Relaxed structures: PdNi2Ga

In PdNi2Ga, every Pd atom was replaced by Co, Zn, Ag or Pt. Each began in the structure of PdNi2Ga, and the atoms and the lattice relaxed within its symmetry.

PdNi2Ga (P4/mmm), spin-polarized, relaxed in TM (VASP):
{"group": "P4/mmm", "cell": {"a": 3.643, "c": 3.681}, "sites": [["Ga", "1a", 0, 0, 0], ["Ni", "2e", 0, 0.5, 0.5], ["Pd", "1c", 0.5, 0.5, 0]]}

ZnNi2Ga (P4/mmm), relaxed in r2SCAN (our DFT code):
{"group": "P4/mmm", "cell": {"a": 3.789, "c": 3.275}, "sites": [["Ga", "1a", 0, 0, 0], ["Ni", "2e", 0, 0.5, 0.5], ["Zn", "1c", 0.5, 0.5, 0]]}

ZnNi2Ga (P4/mmm), relaxed in PBEsol (our DFT code):
{"group": "P4/mmm", "cell": {"a": 3.77, "c": 3.283}, "sites": [["Ga", "1a", 0, 0, 0], ["Ni", "2e", 0, 0.5, 0.5], ["Zn", "1c", 0.5, 0.5, 0]]}

ZnNi2Ga (P4/mmm), relaxed in TM (VASP):
{"group": "P4/mmm", "cell": {"a": 3.768, "c": 3.287}, "sites": [["Ga", "1a", 0, 0, 0], ["Ni", "2e", 0, 0.5, 0.5], ["Zn", "1c", 0.5, 0.5, 0]]}

ZnNi2Ga (P4/mmm), relaxed in HSE06 (our DFT code):
{"group": "P4/mmm", "cell": {"a": 3.837, "c": 3.236}, "sites": [["Ga", "1a", 0, 0, 0], ["Ni", "2e", 0, 0.5, 0.5], ["Zn", "1c", 0.5, 0.5, 0]]}

AgNi2Ga (P4/mmm), relaxed in TM (VASP):
{"group": "P4/mmm", "cell": {"a": 3.824, "c": 3.465}, "sites": [["Ag", "1c", 0.5, 0.5, 0], ["Ga", "1a", 0, 0, 0], ["Ni", "2e", 0, 0.5, 0.5]]}

AgNi2Ga (P4/mmm), relaxed in HISS (our DFT code):
{"group": "P4/mmm", "cell": {"a": 3.875, "c": 3.401}, "sites": [["Ag", "1c", 0.5, 0.5, 0], ["Ga", "1a", 0, 0, 0], ["Ni", "2e", 0, 0.5, 0.5]]}

PtNi2Ga (P4/mmm), spin-polarized, relaxed in TM (VASP):
{"group": "P4/mmm", "cell": {"a": 3.656, "c": 3.693}, "sites": [["Ga", "1a", 0, 0, 0], ["Ni", "2e", 0, 0.5, 0.5], ["Pt", "1c", 0.5, 0.5, 0]]}

PtNi2Ga (P4/mmm), spin-polarized, relaxed in HISS (our DFT code) (doubtful: it relaxed to a cell whose proportions differ from the given one's by over 8%):
{"group": "P4/mmm", "cell": {"a": 3.625, "c": 4.021}, "sites": [["Ga", "1a", 0, 0, 0], ["Ni", "2e", 0, 0.5, 0.5], ["Pt", "1c", 0.5, 0.5, 0]]}

AgNi2Ga (P4/mmm), held on the lattice of PdNi2Ga, spin-polarized, relaxed in r2SCAN (our DFT code):
{"group": "P4/mmm", "cell": {"a": 3.649, "c": 3.711}, "sites": [["Ag", "1c", 0.5, 0.5, 0], ["Ga", "1a", 0, 0, 0], ["Ni", "2e", 0, 0.5, 0.5]]}

AgNi2Ga (P4/mmm), held on the lattice of PdNi2Ga, spin-polarized, relaxed in PBEsol (our DFT code):
{"group": "P4/mmm", "cell": {"a": 3.636, "c": 3.687}, "sites": [["Ag", "1c", 0.5, 0.5, 0], ["Ga", "1a", 0, 0, 0], ["Ni", "2e", 0, 0.5, 0.5]]}

AgNi2Ga (P4/mmm), held on the lattice of PdNi2Ga, spin-polarized, relaxed in TM (VASP):
{"group": "P4/mmm", "cell": {"a": 3.644, "c": 3.681}, "sites": [["Ag", "1c", 0.5, 0.5, 0], ["Ga", "1a", 0, 0, 0], ["Ni", "2e", 0, 0.5, 0.5]]}

AgNi2Ga (P4/mmm), held on the lattice of PdNi2Ga, spin-polarized, relaxed in HSE06 (our DFT code) (doubtful: it relaxed to a cell whose proportions differ from the given one's by over 8%):
{"group": "P4/mmm", "cell": {"a": 3.599, "c": 3.994}, "sites": [["Ag", "1c", 0.5, 0.5, 0], ["Ga", "1a", 0, 0, 0], ["Ni", "2e", 0, 0.5, 0.5]]}

AgNi2Ga (P4/mmm), held on the lattice of PdNi2Ga, spin-polarized, relaxed in HISS (our DFT code) (doubtful):
{"group": "P4/mmm", "cell": {"a": 3.633, "c": 4.019}, "sites": [["Ag", "1c", 0.5, 0.5, 0], ["Ga", "1a", 0, 0, 0], ["Ni", "2e", 0, 0.5, 0.5]]}
